Crystal record: Y2MnIr4As3 (P-4m2)

This crystal was built from La2MnIr4As3 (P-4m2) by replacing La by Y.

Method
We optimised the atoms and lattice with plane-wave PBEsol in our DFT code, keeping the symmetry. We then ran the hybrid HSE06 (our DFT code) and MGGAC (VASP) on the result. For comparison we relaxed it with the machine-learned potential SevenNet-l3i5.

Computing times, on virtual CPUs of a shared AMD EPYC server
Method | k-points | One run
PBEsol (our DFT code) | 8×8×3 | 91 s on 2 CPUs
MGGAC (VASP) | 8×8×3 | not given
r2SCAN (our DFT code) | 8×8×3 | 1.7 min on 2 CPUs
HSE06 (our DFT code) | 8×8×3 | 3.2 min on 12 CPUs
SevenNet-l3i5 | n/a | under 1 s on 1 CPU
PBEsol+DMFT (w2dynamics) | 8×8×4 | not given
One run is the wall time to compute the 10-atom cell from scratch, at fixed geometry with those k-points, plus any analysis of its bands, orbitals and charges, which differs between methods. DMFT's k-points and times are for primitive cells, which can have fewer atoms, and one run covers its bands and all the iterations of its loop.

The formation energy's elemental references include antiferromagnetic fcc Mn. HSE06 tends to make a metal's bands too wide and its moments too large, so a GGA is often nearer to measurement. MGGAC is a meta-GGA whose exchange comes from a model hole and depends on the kinetic energy density alone. The density of states is a broadened average over interpolated bands, and can be 20% or more from the value at the Fermi level itself. Bulk Y2MnIr4As3 was computed with parallel spins. At its relaxed geometry under PBEsol, the lower of two antiparallel starts ends about 205 meV per magnetic atom lower, so the moment, gap and stability given are not the ground state's.

Properties
Property | Method and value
Formation energy (eV/atom) | PBEsol gives −0.680, SevenNet-l3i5 gives −0.714
Spin moment per atom (μB) | PBEsol gives 0.18, HSE06 gives 0.40, MGGAC gives 0.35
Volume per atom (Å³) | PBEsol gives 17.04, SevenNet-l3i5 gives 17.89
Bulk modulus (GPa) | SevenNet-l3i5 gives 145
Density of states at E_F (states/eV per atom) | PBEsol gives 0.48, HSE06 gives 0.33, MGGAC gives 0.44

It has no band gap in PBEsol. It has none in HSE06 either. Dynamical mean-field theory (PBEsol+DMFT in w2dynamics; U = 6 eV and J = 0.76 eV on Mn d; a static U of 2 eV on As p) describes the paramagnet at 600 K. Such results depend on U and J, and some true Mott insulators stay metals. The paramagnet is a bad metal, in which d electrons of Mn scatter too strongly to form quasiparticles, so it has no mass enhancement. It has unscreened d moments of up to 2.8 μB.

Stability
At 0 K, SevenNet-l3i5 finds no imaginary vibration in a supercell of 40 atoms.

Structure
The crystal is tetragonal (P-4m2). Its primitive cell in fractional coordinates:
a, b, c = 4.091, 4.091, 10.181 Å; α, β, γ = 90°, 90°, 90°
Mn 0 0 0
As 0.5 0.5 0
As 0 0.5 0.6403
As 0.5 0 0.3597
Y 0 0.5 0.2485
Y 0.5 0 0.7515
Ir 0.5 0.5 0.5
Ir 0 0 0.5
Ir 0 0.5 0.872
Ir 0.5 0 0.128